Relaxed structures: YSc2InN4

In YSc2InN4, every In atom was replaced by Al or Ga. Each began in the structure of YSc2InN4, and the atoms and the lattice relaxed within its symmetry.

YSc2InN4 (R-3m), relaxed in TPSS (VASP):
{"group": "R-3m", "cell": {"a": 3.305, "c": 32.013}, "sites": [["In", "3b", 0, 0, 0.5], ["N", "6c", 0, 0, 0.1238], ["N", "6c", 0, 0, 0.3784], ["Sc", "6c", 0, 0, 0.2479], ["Y", "3a", 0, 0, 0]]}

YSc2GaN4 (R-3m), relaxed in r2SCAN (VASP):
{"group": "R-3m", "cell": {"a": 3.23, "c": 31.145}, "sites": [["Ga", "3b", 0, 0, 0.5], ["N", "6c", 0, 0, 0.129], ["N", "6c", 0, 0, 0.3801], ["Sc", "6c", 0, 0, 0.2447], ["Y", "3a", 0, 0, 0]]}

YSc2GaN4 (R-3m), relaxed in PBEsol (VASP):
{"group": "R-3m", "cell": {"a": 3.211, "c": 30.906}, "sites": [["Ga", "3b", 0, 0, 0.5], ["N", "6c", 0, 0, 0.1288], ["N", "6c", 0, 0, 0.3802], ["Sc", "6c", 0, 0, 0.2447], ["Y", "3a", 0, 0, 0]]}

YSc2GaN4 (R-3m), relaxed in TPSS (VASP):
{"group": "R-3m", "cell": {"a": 3.238, "c": 31.169}, "sites": [["Ga", "3b", 0, 0, 0.5], ["N", "6c", 0, 0, 0.1288], ["N", "6c", 0, 0, 0.3802], ["Sc", "6c", 0, 0, 0.2448], ["Y", "3a", 0, 0, 0]]}

YSc2GaN4 (R-3m), held on the lattice of YSc2InN4, relaxed in r2SCAN (VASP):
{"group": "R-3m", "cell": {"a": 3.298, "c": 31.974}, "sites": [["Ga", "3b", 0, 0, 0.5], ["N", "6c", 0, 0, 0.1287], ["N", "6c", 0, 0, 0.3798], ["Sc", "6c", 0, 0, 0.245], ["Y", "3a", 0, 0, 0]]}

YSc2GaN4 (R-3m), held on the lattice of YSc2InN4, relaxed in PBEsol (VASP):
{"group": "R-3m", "cell": {"a": 3.279, "c": 31.711}, "sites": [["Ga", "3b", 0, 0, 0.5], ["N", "6c", 0, 0, 0.1284], ["N", "6c", 0, 0, 0.3798], ["Sc", "6c", 0, 0, 0.2451], ["Y", "3a", 0, 0, 0]]}
